Monoclinic TaWGe2Si2 from first principles

The starting structure is that of WSi2 (I4/mmm), with 1/2 of the W replaced by Ta and 1/2 of the Si replaced by Ge in one ordered arrangement.

How was it computed?
Quantum ESPRESSO relaxed the cell in PBEsol, with GBRV 1.5 ultrasoft PBEsol pseudopotentials, cutoffs of 50 Ry for the orbitals and 400 Ry for the density, and Gaussian smearing of 0.1 eV. A copy was also relaxed with the machine-learned potential PET-MAD-S 1.6.

Computing times, on virtual CPUs of a shared server
Method | k-points | One run
PBEsol (Quantum ESPRESSO) | 12×12×6 | 2.9 min on 8 CPUs
PET-MAD-S 1.6 | n/a | under 1 s on 1 CPU
One run is the wall time to compute the 6-atom cell from scratch, at fixed geometry with those k-points, plus any analysis of its bands, orbitals and charges, which differs between methods.

The density of states is a broadened average over interpolated bands, and can be 20% or more from the value at the Fermi level itself. A review of the runs doubts the density of states, as the k-mesh, or the interpolation on it, may be too coarse.

Where are the atoms?
{"space_group": "C2/m (No. 12)", "abc_angstrom": [8.77, 3.283, 6.56], "angles": [90, 111.97, 90], "sites": [["Si", "4i", 0.3357, 0, 0.1673], ["Ge", "4i", 0.6655, 0, 0.3317], ["Ta", "2a", 0, 0, 0], ["W", "2c", 0, 0, 0.5]]}

What does the calculation predict?
Formation energy (eV/atom): PBEsol gives −0.290, PET-MAD-S 1.6 gives −0.134
Volume per atom (Å³): PBEsol gives 14.59, PET-MAD-S 1.6 gives 14.67
Bulk modulus (GPa): PET-MAD-S 1.6 gives 166
Density of states at E_F (states/eV per atom): PBEsol gives 0.26

It has no band gap in PBEsol, and the states at the Fermi level are mainly W d and Ta d.

What is known of its stability?
At 0 K, PET-MAD-S 1.6 finds no imaginary vibration in a supercell of 48 atoms.